Relaxed structures: HgPbO3

Biaxial strain was applied to HgPbO3 in the (0001) plane. Positive strain is tensile. The atoms and the rest of the lattice relaxed, so that the only stress is the imposed one.

HgPbO3 (R32), relaxed in PBEsol (CP2K):
{"group": "R32", "cell": {"a": 5.855, "c": 15.005}, "sites": [["Hg", "6c", 0, 0, 0.3824], ["O", "9d", 0, 0.7237, 0], ["O", "9e", 0, 0.3123, 0.5], ["Pb", "6c", 0, 0, 0.1085]]}

HgPbO3 (R32), -2% biaxial strain in the (0001) plane, relaxed in r2SCAN (VASP):
{"group": "R32", "cell": {"a": 5.725, "c": 15.26}, "sites": [["Hg", "6c", 0, 0, 0.3839], ["O", "9d", 0, 0.7266, 0], ["O", "9e", 0, 0.3197, 0.5], ["Pb", "6c", 0, 0, 0.1061]]}

HgPbO3 (R32), -2% biaxial strain in the (0001) plane, relaxed in PBE (VASP):
{"group": "R32", "cell": {"a": 5.785, "c": 15.558}, "sites": [["Hg", "6c", 0, 0, 0.3854], ["O", "9d", 0, 0.725, 0], ["O", "9e", 0, 0.3183, 0.5], ["Pb", "6c", 0, 0, 0.1055]]}

HgPbO3 (R32), -2% biaxial strain in the (0001) plane, relaxed in PBEsol (CP2K):
{"group": "R32", "cell": {"a": 5.738, "c": 15.403}, "sites": [["Hg", "6c", 0, 0, 0.3852], ["O", "9d", 0, 0.7231, 0], ["O", "9e", 0, 0.3105, 0.5], ["Pb", "6c", 0, 0, 0.1066]]}

HgPbO3 (R32), -1% biaxial strain in the (0001) plane, relaxed in r2SCAN (VASP):
{"group": "R32", "cell": {"a": 5.783, "c": 15.059}, "sites": [["Hg", "6c", 0, 0, 0.3821], ["O", "9d", 0, 0.7271, 0], ["O", "9e", 0, 0.3204, 0.5], ["Pb", "6c", 0, 0, 0.1072]]}

HgPbO3 (R32), -1% biaxial strain in the (0001) plane, relaxed in PBE (VASP):
{"group": "R32", "cell": {"a": 5.844, "c": 15.365}, "sites": [["Hg", "6c", 0, 0, 0.3838], ["O", "9d", 0, 0.7256, 0], ["O", "9e", 0, 0.3191, 0.5], ["Pb", "6c", 0, 0, 0.1065]]}

HgPbO3 (R32), -1% biaxial strain in the (0001) plane, relaxed in PBEsol (CP2K):
{"group": "R32", "cell": {"a": 5.796, "c": 15.198}, "sites": [["Hg", "6c", 0, 0, 0.3837], ["O", "9d", 0, 0.7236, 0], ["O", "9e", 0, 0.3113, 0.5], ["Pb", "6c", 0, 0, 0.1076]]}

HgPbO3 (R32), +1% biaxial strain in the (0001) plane, relaxed in r2SCAN (VASP):
{"group": "R32", "cell": {"a": 5.9, "c": 14.694}, "sites": [["Hg", "6c", 0, 0, 0.3792], ["O", "9d", 0, 0.7275, 0], ["O", "9e", 0, 0.3226, 0.5], ["Pb", "6c", 0, 0, 0.109]]}

HgPbO3 (R32), +1% biaxial strain in the (0001) plane, relaxed in PBE (VASP):
{"group": "R32", "cell": {"a": 5.962, "c": 15.016}, "sites": [["Hg", "6c", 0, 0, 0.3811], ["O", "9d", 0, 0.7261, 0], ["O", "9e", 0, 0.3215, 0.5], ["Pb", "6c", 0, 0, 0.1082]]}

HgPbO3 (R32), +1% biaxial strain in the (0001) plane, relaxed in PBEsol (CP2K):
{"group": "R32", "cell": {"a": 5.914, "c": 14.823}, "sites": [["Hg", "6c", 0, 0, 0.3815], ["O", "9d", 0, 0.7237, 0], ["O", "9e", 0, 0.3135, 0.5], ["Pb", "6c", 0, 0, 0.1093]]}

HgPbO3 (R32), +2% biaxial strain in the (0001) plane, relaxed in r2SCAN (VASP):
{"group": "R32", "cell": {"a": 5.959, "c": 14.53}, "sites": [["Hg", "6c", 0, 0, 0.3782], ["O", "9d", 0, 0.7275, 0], ["O", "9e", 0, 0.324, 0.5], ["Pb", "6c", 0, 0, 0.1098]]}

HgPbO3 (R32), +2% biaxial strain in the (0001) plane, relaxed in PBE (VASP):
{"group": "R32", "cell": {"a": 6.021, "c": 14.859}, "sites": [["Hg", "6c", 0, 0, 0.3801], ["O", "9d", 0, 0.7262, 0], ["O", "9e", 0, 0.3229, 0.5], ["Pb", "6c", 0, 0, 0.1089]]}

HgPbO3 (R32), +2% biaxial strain in the (0001) plane, relaxed in PBEsol (CP2K):
{"group": "R32", "cell": {"a": 5.972, "c": 14.65}, "sites": [["Hg", "6c", 0, 0, 0.3808], ["O", "9d", 0, 0.7234, 0], ["O", "9e", 0, 0.3146, 0.5], ["Pb", "6c", 0, 0, 0.1101]]}

HgPbO3 (R32), +2% biaxial strain in the (0001) plane, other dimensions held, relaxed in r2SCAN (VASP):
{"group": "R32", "cell": {"a": 5.959, "c": 14.87}, "sites": [["Hg", "6c", 0, 0, 0.3795], ["O", "9d", 0, 0.7277, 0], ["O", "9e", 0, 0.3258, 0.5], ["Pb", "6c", 0, 0, 0.1084]]}

HgPbO3 (R32), +2% biaxial strain in the (0001) plane, other dimensions held, relaxed in PBE (VASP):
{"group": "R32", "cell": {"a": 6.021, "c": 15.185}, "sites": [["Hg", "6c", 0, 0, 0.3813], ["O", "9d", 0, 0.7264, 0], ["O", "9e", 0, 0.3244, 0.5], ["Pb", "6c", 0, 0, 0.1076]]}

HgPbO3 (R32), +2% biaxial strain in the (0001) plane, other dimensions held, relaxed in PBEsol (CP2K):
{"group": "R32", "cell": {"a": 5.972, "c": 15.005}, "sites": [["Hg", "6c", 0, 0, 0.3824], ["O", "9d", 0, 0.7235, 0], ["O", "9e", 0, 0.3157, 0.5], ["Pb", "6c", 0, 0, 0.1086]]}
